Relaxed structures: HfZr3O8

In HfZr3O8, one Zr atom in 6 (site 1 of 2) was replaced by Nb or Sn. All runs used one cell of 24 atoms, in which the atoms and the lattice relaxed.

Nb substituting for Zr (site 1 of 2) in HfZr3O8 (Amm2), 1 in 6, spin-polarized, relaxed in PBE (VASP):
24
Lattice="0 7.2158 0.0018 -7.2221 0 0 3.6111 3.6092 5.2412" pbc="T T T"
Zr -7.216 3.616 0.008
Zr -3.618 3.616 0.008
O -3.526 1.794 1.019
O -0.085 1.794 1.019
O -3.698 5.423 1.027
O 0.086 5.423 1.027
O -5.417 3.568 1.584
O -1.806 3.675 1.614
O -1.806 7.149 1.615
O -5.417 7.259 1.577
Zr -5.417 5.415 2.61
Nb -1.806 5.412 2.625
Zr -1.806 9.019 2.632
Zr 1.806 9.018 2.624
O -3.546 5.391 3.629
O -0.065 5.391 3.629
O -3.651 9.04 3.663
O 0.04 9.04 3.663
O -1.806 3.526 4.224
O 1.806 3.691 4.235
O 1.806 7.134 4.211
O -1.806 7.298 4.206
Hf -3.604 3.604 5.233
Hf -0.007 3.604 5.233

Sn substituting for Zr (site 1 of 2) in HfZr3O8 (Amm2), 1 in 6, relaxed in PBE (VASP):
24
Lattice="0 7.2237 0.0015 -7.239 0 0 3.6195 3.613 5.2779" pbc="T T T"
Zr -3.621 3.614 0.007
Zr 0.002 3.614 0.007
O -3.521 1.794 1.019
O -0.098 1.794 1.019
O -3.739 5.427 1.003
O 0.12 5.427 1.003
O -5.429 3.564 1.611
O -1.81 3.676 1.611
O -1.81 7.155 1.607
O -5.429 7.272 1.608
Zr -5.429 5.418 2.608
Zr 1.81 9.026 2.647
Sn -1.81 5.418 2.653
Zr -1.81 9.029 2.664
O -3.564 5.4 3.67
O -0.056 5.4 3.67
O -3.661 9.053 3.67
O 0.041 9.053 3.67
O 1.81 7.142 4.25
O -1.81 3.512 4.283
O 1.81 3.702 4.27
O -1.81 7.33 4.263
Hf -3.619 3.61 5.27
Hf -0.001 3.61 5.27
